Monoclinic Al4Te3S from first principles

This crystal was derived from BSe (C2/m) by replacing Se by Te, then replacing B by Al, then replacing 25% of the Te by S in an ordered pattern.

Our DFT code relaxed the cell in r2SCAN+D3(BJ), with our DFT code's soft PAW datasets, plane waves to 500 eV, Gaussian smearing of 0.02 eV. A copy was also relaxed with the hybrid HSE06+D3(BJ) (our DFT code) and rVV10 (our DFT code).

Computing times, on virtual CPUs of a shared AMD EPYC server
Method | k-points | One run
r2SCAN+D3(BJ) (our DFT code) | 6×6×6 | 2.2 min on 1 CPU
rVV10 (our DFT code) | 6×6×6 | 87 s on 1 CPU
r2SCAN+D3(BJ)-ATM (our DFT code) | 6×6×6 | 58 s on 1 CPU
TASK (GPAW) | 6×6×6 | not given
HSE06+D3(BJ) (our DFT code) | 4×4×4 | 2.2 min on 2 CPUs
One run is the wall time to compute the 8-atom cell from scratch, at fixed geometry with those k-points, plus any analysis of its bands, orbitals and charges, which differs between methods. Semilocal runs correct the energies, forces and stresses of HSE06+D3(BJ) (our DFT code) for a coarse k-mesh, and a single run's time leaves them out.

Spin-orbit coupling is left out of the properties listed below, though the crystal holds Te. The formation energy's elemental references include the S8 molecule. HSE06+D3(BJ) (our DFT code): In tests on layered crystals, this functional made a layer's own lattice about 1% too small, and put the layers about 3% too close. The HSE06+D3(BJ) k-mesh is coarse, which can put its gap about 0.05 eV off.

Property | r2SCAN+D3(BJ) | HSE06+D3(BJ) | rVV10
Band gap (eV) | 1.33 | 1.43 | 0.70
Formation energy (eV/atom) | −0.542 | −0.508 | −0.499
Volume per atom (Å³) | 29.16 | 27.40 | 29.81
Bulk modulus (GPa) | n/a | 31 | 26

In r2SCAN+D3(BJ) the gap is direct in this ordered cell; the valence edge is mainly Te p and Al p; the conduction edge is mainly Al p and Al s. TASK in the program GPAW disagrees on the band gap, giving 1.97 eV.

At 0 K, r2SCAN+D3(BJ) finds no imaginary vibration at the zone centre. Its r2SCAN+D3(BJ) energy of mixing from AlTe and AlS in the P-3m1 structure is +43 meV/atom.

The crystal is monoclinic (Cm). Its primitive cell in fractional coordinates:
a, b, c = 3.977, 6.855, 9.46 Å; α, β, γ = 68.24°, 102.13°, 90°
Al 0.9279 0.0664 0.8559
Al 0.4301 0.5833 0.8602
Al 0.0765 0.8977 0.153
Al 0.5791 0.4381 0.1582
S 0.1328 0.5287 0.2657
Te 0.6484 0.0122 0.2967
Te 0.8577 0.4805 0.7154
Te 0.3475 0.9932 0.6949